Crystal record: Zr2Ir3Al2 (R-3m)

This crystal was built from Zr2Ir3In2 (R-3m) by replacing In by Al.

Method
We optimised the atoms and lattice with plane-wave r2SCAN in our DFT code, keeping the symmetry. For comparison we relaxed it with PBEsol (our DFT code), the machine-learned potential PET-OMat-S and mBEEF (VASP).

Computing times, on virtual CPUs of a shared AMD EPYC server
Method | k-points | One run
r2SCAN (our DFT code) | 10×10×10 | 68 s on 1 CPU
PBEsol (our DFT code) | 10×10×10 | 48 s on 1 CPU
mBEEF (VASP) | 10×10×10 | not given
r2SCAN+rVV10+SOC (our DFT code) | 10×10×10 | 4.8 min on 16 CPUs
PET-OMat-S | n/a | under 1 s on 1 CPU
One run is the wall time to compute the 7-atom cell from scratch, at fixed geometry with those k-points, plus any analysis of its bands, orbitals and charges, which differs between methods.

mBEEF is a meta-GGA that was fitted to molecules, solids and adsorption together. The density of states is a broadened average over interpolated bands, and can be 20% or more from the value at the Fermi level itself.

Structure
The crystal is trigonal, R-3m (No. 166, hexagonal axes), with a = 4.538 Å, c = 20.536 Å. Its sites are Zr 6c (0, 0, 0.3869); Al 6c (0, 0, 0.1303); Ir 3a (0, 0, 0), 6c (0, 0, 0.2508).

Stability
At 0 K, r2SCAN finds no imaginary vibration at the zone centre.

Properties
Property | Method and value
Formation energy (eV/atom) | r2SCAN gives −0.904, PBEsol gives −0.788, PET-OMat-S gives −0.835, mBEEF gives −0.902
Volume per atom (Å³) | r2SCAN gives 17.44, PBEsol gives 17.19, PET-OMat-S gives 17.67, mBEEF gives 17.06
Bulk modulus (GPa) | PBEsol gives 184, PET-OMat-S gives 167
Density of states at E_F (states/eV per atom) | r2SCAN gives 0.24, PBEsol gives 0.26, mBEEF gives 0.24
Shear modulus (GPa) | PBEsol gives 53, PET-OMat-S gives 49
Debye temperature from elasticity (K) | PBEsol gives 281, PET-OMat-S gives 272
Highest phonon at Γ (cm⁻¹) | r2SCAN gives 349, PBEsol gives 351, PET-OMat-S gives 342

It has no band gap in r2SCAN.